Relaxed structures: Ca4PtAu

The outermost plane of Ca on both faces of a (101) film of Ca4PtAu was replaced by Mg, Sr or Y. The film has 18 atoms in its cell. They relaxed, at the in-plane lattice that an earlier step gave it.

A (101) film of Ca4PtAu, about 12 Å thick ({111} on the underlying cubic axes), relaxed in PBEsol:
18
Lattice="8.5907 0 0 0 4.9413 0 0 0 23.1701" pbc="T T F"
Ca 8.425 0 6.432
Ca 4.497 2.471 6.443
Au 1.441 2.471 7.516
Pt 5.755 0 7.626
Ca 2.932 0 8.514
Ca 7.149 2.471 8.578
Ca 1.543 2.471 10.55
Ca 5.674 0 10.556
Pt 2.898 0 11.585
Au 7.193 2.471 11.585
Ca 0.121 0 12.614
Ca 4.253 2.471 12.621
Ca 7.237 2.471 14.592
Ca 2.864 0 14.657
Pt 0.04 0 15.544
Au 4.354 2.471 15.654
Ca 5.961 0 16.738
Ca 1.298 2.471 16.728

A (101) film of Ca4PtAu, about 12 Å thick ({111} on the underlying cubic axes), with Mg for the outermost Ca, relaxed in PBEsol:
18
Lattice="8.5907 0 0 0 4.9413 0 0 0 23.3052" pbc="T T F"
Mg 8.457 0 7.052
Mg 4.467 2.471 7.085
Au 1.426 2.471 7.652
Pt 5.755 0 7.761
Ca 2.915 0 8.561
Ca 7.164 2.471 8.64
Ca 5.674 0 10.599
Ca 1.542 2.471 10.634
Pt 2.898 0 11.653
Au 7.193 2.471 11.653
Ca 0.122 0 12.706
Ca 4.254 2.471 12.672
Ca 2.88 0 14.744
Ca 7.222 2.471 14.665
Pt 0.041 0 15.544
Au 4.369 2.471 15.653
Mg 1.328 2.471 16.22
Mg 5.929 0 16.254

A (101) film of Ca4PtAu, about 12 Å thick ({111} on the underlying cubic axes), with Sr for the outermost Ca, relaxed in PBEsol:
18
Lattice="8.5907 0 0 0 4.9413 0 0 0 23.3052" pbc="T T F"
Sr 8.468 0 6.243
Sr 4.453 2.471 6.248
Au 1.452 2.471 7.603
Pt 5.753 0 7.685
Ca 2.95 0 8.601
Ca 7.129 2.471 8.619
Ca 5.689 0 10.625
Ca 1.53 2.471 10.636
Pt 2.898 0 11.653
Au 7.193 2.471 11.653
Ca 0.106 0 12.68
Ca 4.265 2.471 12.669
Ca 2.846 0 14.704
Ca 7.257 2.471 14.686
Pt 0.043 0 15.62
Au 4.344 2.471 15.703
Sr 5.918 0 17.062
Sr 1.343 2.471 17.057

A (101) film of Ca4PtAu, about 12 Å thick ({111} on the underlying cubic axes), with Y for the outermost Ca, relaxed in PBEsol:
18
Lattice="8.5907 0 0 0 4.9413 0 0 0 23.3052" pbc="T T F"
Y 8.411 0 6.697
Y 4.531 2.471 6.7
Au 1.439 2.471 7.488
Pt 5.767 0 7.602
Ca 2.906 0 8.566
Ca 7.189 2.471 8.722
Ca 5.648 0 10.614
Ca 1.571 2.471 10.57
Pt 2.898 0 11.653
Au 7.193 2.471 11.653
Ca 0.147 0 12.691
Ca 4.225 2.471 12.735
Ca 7.197 2.471 14.584
Ca 2.889 0 14.739
Pt 0.029 0 15.703
Au 4.356 2.471 15.817
Y 5.976 0 16.609
Y 1.265 2.471 16.606
